Relaxed structures: MoNi3

One point defect at a time was put into MoNi3: Ni vacancy; Mo-on-Ni antisite; Mo vacancy. The perfect cell has 32 atoms. Its lattice was held, and the atoms relaxed.

MoNi3 (Pm-3n), relaxed in r2SCAN+rVV10:
{"group": "Pm-3n", "cell": {"a": 4.533}, "sites": [["Mo", "2a", 0, 0, 0], ["Ni", "6d", 0, 0.25, 0.5]]}

A neutral Ni vacancy in MoNi3 (Pm-3n), 32-atom cell, relaxed in r2SCAN:
{"group": "I-4m2", "cell": {"a": 9.093, "c": 9.093}, "sites": [["Mo", "8i", 0, 0.2468, 0.8807], ["Mo", "8i", 0, 0.2482, 0.3744], ["Ni", "2b", 0, 0, 0.5], ["Ni", "2c", 0, 0.5, 0.25], ["Ni", "2d", 0, 0.5, 0.75], ["Ni", "4e", 0, 0, 0.234], ["Ni", "4f", 0, 0.5, 0.0003], ["Ni", "16j", 0.1247, 0.2504, 0.627], ["Ni", "16j", 0.1252, 0.2508, 0.1264]]}

A neutral Ni vacancy in MoNi3 (Pm-3n), 32-atom cell, relaxed in PBEsol:
{"group": "I-4m2", "cell": {"a": 9.065, "c": 9.065}, "sites": [["Mo", "8i", 0, 0.2467, 0.8807], ["Mo", "8i", 0, 0.2482, 0.3745], ["Ni", "2b", 0, 0, 0.5], ["Ni", "2c", 0, 0.5, 0.25], ["Ni", "2d", 0, 0.5, 0.75], ["Ni", "4e", 0, 0, 0.2335], ["Ni", "4f", 0, 0.5, 0.0003], ["Ni", "16j", 0.1247, 0.2506, 0.627], ["Ni", "16j", 0.1252, 0.2509, 0.1265]]}

A neutral Ni vacancy in MoNi3 (Pm-3n), 32-atom cell, relaxed in r2SCAN+rVV10:
{"group": "I-4m2", "cell": {"a": 9.067, "c": 9.067}, "sites": [["Mo", "8i", 0, 0.2465, 0.8809], ["Mo", "8i", 0, 0.2482, 0.3745], ["Ni", "2b", 0, 0, 0.5], ["Ni", "2c", 0, 0.5, 0.25], ["Ni", "2d", 0, 0.5, 0.75], ["Ni", "4e", 0, 0, 0.2338], ["Ni", "4f", 0, 0.5, 0.0003], ["Ni", "16j", 0.1247, 0.2505, 0.6271], ["Ni", "16j", 0.1252, 0.2509, 0.1265]]}

A neutral Mo-on-Ni antisite in MoNi3 (Pm-3n), 32-atom cell, relaxed in r2SCAN:
{"group": "I-4m2", "cell": {"a": 9.093, "c": 9.093}, "sites": [["Mo", "2a", 0, 0, 0], ["Mo", "8i", 0, 0.2507, 0.3755], ["Mo", "8i", 0, 0.2552, 0.8712], ["Ni", "2b", 0, 0, 0.5], ["Ni", "2c", 0, 0.5, 0.25], ["Ni", "2d", 0, 0.5, 0.75], ["Ni", "4e", 0, 0, 0.2574], ["Ni", "4f", 0, 0.5, 0.0005], ["Ni", "16j", 0.1252, 0.2474, 0.6222], ["Ni", "16j", 0.1256, 0.2495, 0.1291]]}

A neutral Mo-on-Ni antisite in MoNi3 (Pm-3n), 32-atom cell, relaxed in PBEsol:
{"group": "I-4m2", "cell": {"a": 9.065, "c": 9.065}, "sites": [["Mo", "2b", 0, 0, 0.5], ["Mo", "8i", 0, 0.2507, 0.8754], ["Mo", "8i", 0, 0.2551, 0.3713], ["Ni", "2a", 0, 0, 0], ["Ni", "2c", 0, 0.5, 0.25], ["Ni", "2d", 0, 0.5, 0.75], ["Ni", "4e", 0, 0, 0.2429], ["Ni", "4f", 0, 0.5, 0.5005], ["Ni", "16j", 0.1251, 0.2475, 0.1223], ["Ni", "16j", 0.1256, 0.2492, 0.6286]]}

A neutral Mo-on-Ni antisite in MoNi3 (Pm-3n), 32-atom cell, relaxed in r2SCAN+rVV10:
{"group": "I-4m2", "cell": {"a": 9.067, "c": 9.067}, "sites": [["Mo", "2a", 0, 0, 0], ["Mo", "8i", 0, 0.2507, 0.3754], ["Mo", "8i", 0, 0.2554, 0.8712], ["Ni", "2b", 0, 0, 0.5], ["Ni", "2c", 0, 0.5, 0.25], ["Ni", "2d", 0, 0.5, 0.75], ["Ni", "4e", 0, 0, 0.2574], ["Ni", "4f", 0, 0.5, 0.0005], ["Ni", "16j", 0.1252, 0.2474, 0.6222], ["Ni", "16j", 0.1256, 0.2495, 0.1289]]}

A neutral Mo vacancy in MoNi3 (Pm-3n), 32-atom cell, relaxed in r2SCAN:
{"group": "Im-3", "cell": {"a": 9.093}, "sites": [["Mo", "6b", 0, 0, 0.5], ["Mo", "8c", 0.25, 0.25, 0.25], ["Ni", "24g", 0, 0.1239, 0.2529], ["Ni", "24g", 0, 0.3747, 0.2483]]}

A neutral Mo vacancy in MoNi3 (Pm-3n), 32-atom cell, relaxed in PBEsol:
{"group": "Im-3", "cell": {"a": 9.065}, "sites": [["Mo", "6b", 0, 0, 0.5], ["Mo", "8c", 0.25, 0.25, 0.25], ["Ni", "24g", 0, 0.124, 0.2523], ["Ni", "24g", 0, 0.3748, 0.2483]]}

A neutral Mo vacancy in MoNi3 (Pm-3n), 32-atom cell, relaxed in r2SCAN+rVV10:
{"group": "Im-3", "cell": {"a": 9.067}, "sites": [["Mo", "6b", 0, 0, 0.5], ["Mo", "8c", 0.25, 0.25, 0.25], ["Ni", "24g", 0, 0.1238, 0.2517], ["Ni", "24g", 0, 0.3747, 0.2486]]}
